Crystal record: NbW3O8 (Pm-3m)

This crystal was built from WO2 (Fm-3m) by replacing 25% of the W by Nb in an ordered pattern.

The geometry is from r2SCAN (our DFT code, 500 eV cutoff) under symmetry constraints. Values from the hybrid HSE06 (our DFT code), PBEsol (our DFT code) and the machine-learned potential MACE-MPA-0 follow a separate relaxation.

Computing times, on virtual CPUs of a shared AMD EPYC server
Method | k-points | One run
r2SCAN (our DFT code) | 7×7×7 | 25 s on 1 CPU
PBEsol (our DFT code) | 7×7×7 | 17 s on 1 CPU
rSCAN (VASP) | 7×7×7 | not given
MS-B86bl (VASP) | 7×7×7 | not given
HSE06 (our DFT code) | 7×7×7 | 60 s on 6 CPUs
MACE-MPA-0 | n/a | under 1 s on 1 CPU
PBEsol+DMFT (w2dynamics) | 12×12×12 | not given
One run is the wall time to compute the 12-atom cell from scratch, at fixed geometry with those k-points, plus any analysis of its bands, orbitals and charges, which differs between methods. DMFT's k-points and times are for primitive cells, which can have fewer atoms, and one run covers its bands and all the iterations of its loop.

HSE06 tends to make a metal's bands too wide and its moments too large, so a GGA is often nearer to measurement. The density of states is a broadened average over interpolated bands, and can be 20% or more from the value at the Fermi level itself.

The crystal is cubic (Pm-3m). Its primitive cell in POSCAR format:
NbW3O8
1.0
0 0 4.9203
4.9203 0 0
0 4.9203 0
O Nb W
8 1 3
Direct
0.2548 0.2548 0.2548
0.2548 0.7452 0.7452
0.7452 0.2548 0.7452
0.7452 0.7452 0.2548
0.7452 0.7452 0.7452
0.7452 0.2548 0.2548
0.2548 0.7452 0.2548
0.2548 0.2548 0.7452
0 0 0
0 0.5 0.5
0.5 0 0.5
0.5 0.5 0

Property | Method and value
Formation energy (eV/atom) | r2SCAN gives −1.784, HSE06 gives −1.512, PBEsol gives −1.726
Volume per atom (Å³) | r2SCAN gives 9.93, HSE06 gives 9.83, PBEsol gives 9.80, MACE-MPA-0 gives 10.76
Bulk modulus (GPa) | PBEsol gives 316, MACE-MPA-0 gives 258
Density of states within 0.4 eV of E_F (states/eV per atom) | r2SCAN gives 1.18, HSE06 gives 0.80, PBEsol gives 1.12
Shear modulus (GPa) | PBEsol gives 71, MACE-MPA-0 gives 73
Debye temperature from elasticity (K) | PBEsol gives 401, MACE-MPA-0 gives 411

It has no band gap in r2SCAN, and the states at the Fermi level are mainly W d and Nb d. It has none in HSE06 either. Dynamical mean-field theory (PBEsol+DMFT in w2dynamics; U = 3.1 eV and J = 0.48 eV on Nb d; a static U of 8 eV on O p) describes the paramagnet at 600 K. Such results depend on U and J, and some true Mott insulators stay metals. The paramagnet is a metal whose carriers scatter off the localised d electrons of Nb, so no mass enhancement is given. It has unscreened d moments of up to 1.8 μB.

At 0 K, r2SCAN finds it unstable, with imaginary vibration at the zone centre (down to 221i cm⁻¹).